Computed properties of Hf2ZrTiC2N2 (P3m1)

Hf2ZrTiC2N2 was built from HfZrCN (P3m1; itself made from ZrN by substitution) by making a 1 + 1 superlattice of Zr and Ti (0001) planes.

We optimised the atoms and lattice with plane-wave r2SCAN in VASP, keeping the symmetry. For comparison we relaxed it with PBE (GPAW) and the machine-learned potential PET-OMat-S.

Computing times, on virtual CPUs of a shared server
Method | k-points | One run
r2SCAN (VASP) | 14×14×4 | not given
r2SCAN (GPAW) | 14×14×4 | 6.7 min on 8 CPUs
PBE (GPAW) | 14×14×4 | 2.2 min on 8 CPUs
SCAN (VASP) | 14×14×4 | not given
PET-OMat-S | n/a | under 1 s on 1 CPU
One run is the wall time to compute the 8-atom cell from scratch, at fixed geometry with those k-points, plus any analysis of its bands, orbitals and charges, which differs between methods.

The density of states is a broadened average over interpolated bands, and can be 20% or more from the value at the Fermi level itself. The formation energy's elemental references include diamond-cubic C.

data_Hf2ZrTiC2N2
_symmetry_space_group_name_H-M 'P3m1'
_symmetry_Int_Tables_number 156
_cell_length_a 3.153
_cell_length_b 3.153
_cell_length_c 10.82
_cell_angle_alpha 90
_cell_angle_beta 90
_cell_angle_gamma 120
loop_
_atom_site_label
_atom_site_fract_x
_atom_site_fract_y
_atom_site_fract_z
C1 0 0 0.2407
C2 0 0 0.7549
N1 0 0 0.4943
N2 0 0 0.0068
Ti1 0.6667 0.3333 0.1269
Zr1 0.6667 0.3333 0.629
Hf1 0.3333 0.6667 0.3643
Hf2 0.3333 0.6667 0.8831

At 0 K, PET-OMat-S finds no imaginary vibration in a supercell of 32 atoms.

Property | r2SCAN | PBE | PET-OMat-S
Formation energy (eV/atom) | −1.366 | −1.153 | −1.219
Volume per atom (Å³) | 11.64 | 11.77 | 11.74
Bulk modulus (GPa) | n/a | n/a | 223
Density of states within 0.4 eV of E_F (states/eV per atom) | 0.28 | 0.32 | n/a

It has no band gap in r2SCAN, and the states at the Fermi level are mainly Ti d, Hf d and Zr d.